Relaxed structures: LaYGa2Al2

One point defect at a time was put into LaYGa2Al2: Al vacancy; La vacancy; La interstitial. The perfect cell has 24 atoms. Its lattice was held, and the atoms relaxed.

LaYGa2Al2 (P-3m1), relaxed in r2SCAN:
{"group": "P-3m1", "cell": {"a": 4.295, "c": 8.66}, "sites": [["Al", "2d", "1/3", "2/3", 0.7392], ["Ga", "2d", "1/3", "2/3", 0.2651], ["La", "1a", 0, 0, 0], ["Y", "1b", 0, 0, 0.5]]}

LaYGa2Al2 (P-3m1), relaxed in r2SCAN+D3(BJ):
{"group": "P-3m1", "cell": {"a": 4.277, "c": 8.59}, "sites": [["Al", "2d", "1/3", "2/3", 0.2606], ["Ga", "2d", "1/3", "2/3", 0.7346], ["La", "1a", 0, 0, 0], ["Y", "1b", 0, 0, 0.5]]}

A neutral Al vacancy in LaYGa2Al2 (P-3m1), 24-atom cell, relaxed in r2SCAN:
{"group": "P3m1", "cell": {"a": 8.59, "c": 8.66}, "sites": [["Al", "1a", 0, 0, 0.7443], ["Al", "3d", 0.1685, 0.337, 0.2611], ["Al", "3d", 0.5007, 0.0014, 0.7371], ["Ga", "1a", 0, 0, 0.2672], ["Ga", "1c", "2/3", "1/3", 0.7336], ["Ga", "3d", 0.1662, 0.3324, 0.7349], ["Ga", "3d", 0.5061, 0.0121, 0.2654], ["La", "1b", "1/3", "2/3", 0.9989], ["La", "3d", 0.3336, 0.1668, 0.0032], ["Y", "1b", "1/3", "2/3", 0.5011], ["Y", "3d", 0.3331, 0.1666, 0.4965]]}

A neutral Al vacancy in LaYGa2Al2 (P-3m1), 24-atom cell, relaxed in PBEsol:
{"group": "P3m1", "cell": {"a": 8.592, "c": 8.33}, "sites": [["Al", "1c", "2/3", "1/3", 0.2597], ["Al", "3d", 0.0054, 0.5027, 0.7387], ["Al", "3d", 0.1659, 0.3318, 0.2638], ["Ga", "1a", 0, 0, 0.2654], ["Ga", "1c", "2/3", "1/3", 0.7282], ["Ga", "3d", 0.1591, 0.3183, 0.7343], ["Ga", "3d", 0.5003, 0.0007, 0.2637], ["La", "1b", "1/3", "2/3", 0.0017], ["La", "3d", 0.3323, 0.1661, 0.997], ["Y", "1b", "1/3", "2/3", 0.4982], ["Y", "3d", 0.3303, 0.1651, 0.5048]]}

A neutral Al vacancy in LaYGa2Al2 (P-3m1), 24-atom cell, relaxed in r2SCAN+D3(BJ):
{"group": "P3m1", "cell": {"a": 8.555, "c": 8.59}, "sites": [["Al", "1a", 0, 0, 0.7436], ["Al", "3d", 0.0013, 0.5007, 0.7373], ["Al", "3d", 0.3372, 0.1686, 0.2615], ["Ga", "1a", 0, 0, 0.267], ["Ga", "1b", "1/3", "2/3", 0.7331], ["Ga", "3d", 0.0126, 0.5063, 0.2652], ["Ga", "3d", 0.3323, 0.1662, 0.7349], ["La", "1c", "2/3", "1/3", 0.9989], ["La", "3d", 0.1672, 0.3343, 0.0035], ["Y", "1c", "2/3", "1/3", 0.5013], ["Y", "3d", 0.167, 0.3341, 0.4962]]}

A neutral La vacancy in LaYGa2Al2 (P-3m1), 24-atom cell, relaxed in r2SCAN:
{"group": "P-3m1", "cell": {"a": 8.59, "c": 8.66}, "sites": [["Al", "2d", "1/3", "2/3", 0.2537], ["Al", "6i", 0.1647, 0.3294, 0.7385], ["Ga", "2d", "1/3", "2/3", 0.7465], ["Ga", "6i", 0.168, 0.3361, 0.2802], ["La", "3e", 0, 0.5, 0], ["Y", "1b", 0, 0, 0.5], ["Y", "3f", 0, 0.5, 0.5]]}

A neutral La vacancy in LaYGa2Al2 (P-3m1), 24-atom cell, relaxed in PBEsol:
{"group": "P-3m1", "cell": {"a": 8.592, "c": 8.33}, "sites": [["Al", "2d", "1/3", "2/3", 0.25], ["Al", "6i", 0.1648, 0.3296, 0.7394], ["Ga", "2d", "1/3", "2/3", 0.7489], ["Ga", "6i", 0.1682, 0.3364, 0.2842], ["La", "3e", 0, 0.5, 0], ["Y", "1b", 0, 0, 0.5], ["Y", "3f", 0, 0.5, 0.5]]}

A neutral La vacancy in LaYGa2Al2 (P-3m1), 24-atom cell, relaxed in r2SCAN+D3(BJ):
{"group": "P-3m1", "cell": {"a": 8.555, "c": 8.59}, "sites": [["Al", "2d", "1/3", "2/3", 0.7469], ["Al", "6i", 0.1646, 0.3292, 0.2603], ["Ga", "2d", "1/3", "2/3", 0.2536], ["Ga", "6i", 0.168, 0.3359, 0.7209], ["La", "3e", 0, 0.5, 0], ["Y", "1b", 0, 0, 0.5], ["Y", "3f", 0, 0.5, 0.5]]}

A neutral La interstitial in LaYGa2Al2 (P-3m1), 24-atom cell, relaxed in r2SCAN:
{"group": "P3m1", "cell": {"a": 8.59, "c": 8.66}, "sites": [["Al", "1a", 0, 0, 0.7292], ["Al", "1c", "2/3", "1/3", 0.3419], ["Al", "3d", 0.1697, 0.3395, 0.2698], ["Al", "3d", 0.5045, 0.0089, 0.7493], ["Ga", "1a", 0, 0, 0.2782], ["Ga", "1c", "2/3", "1/3", 0.646], ["Ga", "3d", 0.1691, 0.3382, 0.7256], ["Ga", "3d", 0.5039, 0.0079, 0.2518], ["La", "1b", "1/3", "2/3", 0.0013], ["La", "1c", "2/3", "1/3", 0.995], ["La", "3d", 0.2765, 0.1382, 0.0023], ["Y", "1b", "1/3", "2/3", 0.5042], ["Y", "3d", 0.3134, 0.1567, 0.5016]]}

A neutral La interstitial in LaYGa2Al2 (P-3m1), 24-atom cell, relaxed in PBEsol:
{"group": "P3m1", "cell": {"a": 8.592, "c": 8.33}, "sites": [["Al", "1a", 0, 0, 0.6568], ["Al", "1c", "2/3", "1/3", 0.2744], ["Al", "3d", 0.0058, 0.5029, 0.729], ["Al", "3d", 0.1627, 0.3253, 0.2508], ["Ga", "1a", 0, 0, 0.3524], ["Ga", "1c", "2/3", "1/3", 0.7194], ["Ga", "3d", 0.0043, 0.5022, 0.2749], ["Ga", "3d", 0.163, 0.3259, 0.7491], ["La", "1a", 0, 0, 0.0033], ["La", "1b", "1/3", "2/3", 0.9992], ["La", "3d", 0.388, 0.194, 0.998], ["Y", "1b", "1/3", "2/3", 0.4964], ["Y", "3d", 0.35, 0.175, 0.4987]]}

A neutral La interstitial in LaYGa2Al2 (P-3m1), 24-atom cell, relaxed in r2SCAN+D3(BJ):
{"group": "P3m1", "cell": {"a": 8.555, "c": 8.59}, "sites": [["Al", "1b", "1/3", "2/3", 0.7284], ["Al", "1c", "2/3", "1/3", 0.3426], ["Al", "3d", 0.1636, 0.3273, 0.2697], ["Al", "3d", 0.3421, 0.171, 0.7491], ["Ga", "1b", "1/3", "2/3", 0.2784], ["Ga", "1c", "2/3", "1/3", 0.6467], ["Ga", "3d", 0.1642, 0.3285, 0.7255], ["Ga", "3d", 0.341, 0.1705, 0.2524], ["La", "1a", 0, 0, 0.0011], ["La", "1c", "2/3", "1/3", 0.996], ["La", "3d", 0.0564, 0.5282, 0.0019], ["Y", "1a", 0, 0, 0.5038], ["Y", "3d", 0.0194, 0.5097, 0.5014]]}
